Relaxed structures: Hg2Zn3Se3Te2

In Hg2Zn3Se3Te2, every Hg atom was replaced by Be, Mg or Cd. Each began in the structure of Hg2Zn3Se3Te2, and the atoms and the lattice relaxed within its symmetry.

Hg2Zn3Se3Te2 (R3m), relaxed in PBEsol (VASP):
{"group": "R3m", "cell": {"a": 4.238, "c": 52.358}, "sites": [["Hg", "3a", 0, 0, 0.2], ["Hg", "3a", 0, 0, 0.9947], ["Se", "3a", 0, 0, 0.1494], ["Se", "3a", 0, 0, 0.5522], ["Se", "3a", 0, 0, 0.9447], ["Te", "3a", 0, 0, 0.3523], ["Te", "3a", 0, 0, 0.7528], ["Zn", "3a", 0, 0, 0.4021], ["Zn", "3a", 0, 0, 0.5987], ["Zn", "3a", 0, 0, 0.8031]]}

Hg2Zn3Se3Te2 (R3m), relaxed in vdW-DF-cx (SIESTA):
{"group": "R3m", "cell": {"a": 4.304, "c": 53.248}, "sites": [["Hg", "3a", 0, 0, 0.0055], ["Hg", "3a", 0, 0, 0.8], ["Se", "3a", 0, 0, 0.0554], ["Se", "3a", 0, 0, 0.4481], ["Se", "3a", 0, 0, 0.8504], ["Te", "3a", 0, 0, 0.247], ["Te", "3a", 0, 0, 0.6479], ["Zn", "3a", 0, 0, 0.1966], ["Zn", "3a", 0, 0, 0.4014], ["Zn", "3a", 0, 0, 0.5977]]}

Be2Zn3Se3Te2 (R3m), relaxed in r2SCAN (VASP):
{"group": "R3m", "cell": {"a": 4.007, "c": 49.054}, "sites": [["Be", "3a", 0, 0, 0.0059], ["Be", "3a", 0, 0, 0.798], ["Se", "3a", 0, 0, 0.0512], ["Se", "3a", 0, 0, 0.4515], ["Se", "3a", 0, 0, 0.8432], ["Te", "3a", 0, 0, 0.247], ["Te", "3a", 0, 0, 0.6558], ["Zn", "3a", 0, 0, 0.1935], ["Zn", "3a", 0, 0, 0.4015], ["Zn", "3a", 0, 0, 0.6026]]}

Be2Zn3Se3Te2 (R3m), relaxed in PBEsol (VASP):
{"group": "R3m", "cell": {"a": 3.98, "c": 48.76}, "sites": [["Be", "3a", 0, 0, 0.0058], ["Be", "3a", 0, 0, 0.7978], ["Se", "3a", 0, 0, 0.0511], ["Se", "3a", 0, 0, 0.4516], ["Se", "3a", 0, 0, 0.8431], ["Te", "3a", 0, 0, 0.2469], ["Te", "3a", 0, 0, 0.6559], ["Zn", "3a", 0, 0, 0.1935], ["Zn", "3a", 0, 0, 0.4016], ["Zn", "3a", 0, 0, 0.6027]]}

Mg2Zn3Se3Te2 (R3m), relaxed in r2SCAN (VASP):
{"group": "R3m", "cell": {"a": 4.213, "c": 51.86}, "sites": [["Mg", "3a", 0, 0, 0.0051], ["Mg", "3a", 0, 0, 0.7989], ["Se", "3a", 0, 0, 0.0547], ["Se", "3a", 0, 0, 0.4496], ["Se", "3a", 0, 0, 0.8485], ["Te", "3a", 0, 0, 0.247], ["Te", "3a", 0, 0, 0.6491], ["Zn", "3a", 0, 0, 0.1962], ["Zn", "3a", 0, 0, 0.4024], ["Zn", "3a", 0, 0, 0.5985]]}

Mg2Zn3Se3Te2 (R3m), relaxed in PBEsol (VASP):
{"group": "R3m", "cell": {"a": 4.191, "c": 51.712}, "sites": [["Mg", "3a", 0, 0, 0.0051], ["Mg", "3a", 0, 0, 0.7991], ["Se", "3a", 0, 0, 0.0549], ["Se", "3a", 0, 0, 0.4495], ["Se", "3a", 0, 0, 0.8489], ["Te", "3a", 0, 0, 0.2469], ["Te", "3a", 0, 0, 0.6487], ["Zn", "3a", 0, 0, 0.1962], ["Zn", "3a", 0, 0, 0.4023], ["Zn", "3a", 0, 0, 0.5983]]}

Cd2Zn3Se3Te2 (R3m), relaxed in r2SCAN (VASP):
{"group": "R3m", "cell": {"a": 4.254, "c": 52.612}, "sites": [["Cd", "3a", 0, 0, 0.005], ["Cd", "3a", 0, 0, 0.7998], ["Se", "3a", 0, 0, 0.0551], ["Se", "3a", 0, 0, 0.4482], ["Se", "3a", 0, 0, 0.8502], ["Te", "3a", 0, 0, 0.2472], ["Te", "3a", 0, 0, 0.6479], ["Zn", "3a", 0, 0, 0.197], ["Zn", "3a", 0, 0, 0.4016], ["Zn", "3a", 0, 0, 0.598]]}

Cd2Zn3Se3Te2 (R3m), relaxed in PBEsol (VASP):
{"group": "R3m", "cell": {"a": 4.224, "c": 52.214}, "sites": [["Cd", "3a", 0, 0, 0.2002], ["Cd", "3a", 0, 0, 0.995], ["Se", "3a", 0, 0, 0.1497], ["Se", "3a", 0, 0, 0.5518], ["Se", "3a", 0, 0, 0.9449], ["Te", "3a", 0, 0, 0.3521], ["Te", "3a", 0, 0, 0.7528], ["Zn", "3a", 0, 0, 0.402], ["Zn", "3a", 0, 0, 0.5985], ["Zn", "3a", 0, 0, 0.8031]]}

Cd2Zn3Se3Te2 (R3m), relaxed in vdW-DF-cx (SIESTA):
{"group": "R3m", "cell": {"a": 4.285, "c": 52.95}, "sites": [["Cd", "3a", 0, 0, 0.0052], ["Cd", "3a", 0, 0, 0.7996], ["Se", "3a", 0, 0, 0.0552], ["Se", "3a", 0, 0, 0.4485], ["Se", "3a", 0, 0, 0.8498], ["Te", "3a", 0, 0, 0.2471], ["Te", "3a", 0, 0, 0.6484], ["Zn", "3a", 0, 0, 0.1965], ["Zn", "3a", 0, 0, 0.4016], ["Zn", "3a", 0, 0, 0.5982]]}

Cd2Zn3Se3Te2 (R3m), held on the lattice of Hg2Zn3Se3Te2, relaxed in r2SCAN (VASP):
{"group": "R3m", "cell": {"a": 4.264, "c": 52.767}, "sites": [["Cd", "3a", 0, 0, 0.2003], ["Cd", "3a", 0, 0, 0.9951], ["Se", "3a", 0, 0, 0.1498], ["Se", "3a", 0, 0, 0.5518], ["Se", "3a", 0, 0, 0.9449], ["Te", "3a", 0, 0, 0.3521], ["Te", "3a", 0, 0, 0.7528], ["Zn", "3a", 0, 0, 0.402], ["Zn", "3a", 0, 0, 0.5983], ["Zn", "3a", 0, 0, 0.8029]]}

Cd2Zn3Se3Te2 (R3m), held on the lattice of Hg2Zn3Se3Te2, relaxed in PBEsol (VASP):
{"group": "R3m", "cell": {"a": 4.238, "c": 52.358}, "sites": [["Cd", "3a", 0, 0, 0.005], ["Cd", "3a", 0, 0, 0.7998], ["Se", "3a", 0, 0, 0.0551], ["Se", "3a", 0, 0, 0.4483], ["Se", "3a", 0, 0, 0.8502], ["Te", "3a", 0, 0, 0.2472], ["Te", "3a", 0, 0, 0.648], ["Zn", "3a", 0, 0, 0.1969], ["Zn", "3a", 0, 0, 0.4016], ["Zn", "3a", 0, 0, 0.598]]}
